Crystal record: CaAl2Si2 (P4mm)

CaAl2Si2 was built from CaIn2Si2 (P4mm; itself a randomly generated crystal) by replacing In by Al.

Method
GPAW relaxed the cell in PBEsol, with GPAW's PBE PAW data sets, plane waves to 550 eV, Gaussian smearing of 0.1 eV. A copy was also relaxed with the machine-learned potential PET-OMat-S.

Computing times, on virtual CPUs of a shared server
Method | k-points | One run
PBEsol (GPAW) | 9×9×6 | 84 s on 2 CPUs
PET-OMat-S | n/a | under 1 s on 1 CPU
One run is the wall time to compute the 5-atom cell from scratch, at fixed geometry with those k-points, plus any analysis of its bands, orbitals and charges, which differs between methods.

A machine-learned potential finds that this structure, once disturbed, distorts and gains at least 62 meV per atom. The density of states is a broadened average over interpolated bands, and can be 20% or more from the value at the Fermi level itself. A review of the runs doubts the density of states, as the k-mesh, or the interpolation on it, may be too coarse.

Properties
Formation energy (eV/atom): PBEsol gives −0.141, PET-OMat-S gives −0.139
Volume per atom (Å³): PBEsol gives 23.38, PET-OMat-S gives 23.95
Density of states at E_F (states/eV per atom): PBEsol gives 0.15

It has no band gap in PBEsol.

Experiment
A sample of this composition has been made, with a cell that fits P-3m1 (Su et al., 2020).

Stability
At 0 K, PET-OMat-S finds almost no stiffness against one strain.

Structure
Tetragonal, P4mm (No. 99), with a = 4.058 Å, c = 7.098 Å
Si 1b (1/2, 1/2, 0.857), 1a (0, 0, 0.294)
Ca 1b (1/2, 1/2, 0.439)
Al 2c (0, 1/2, 0.063)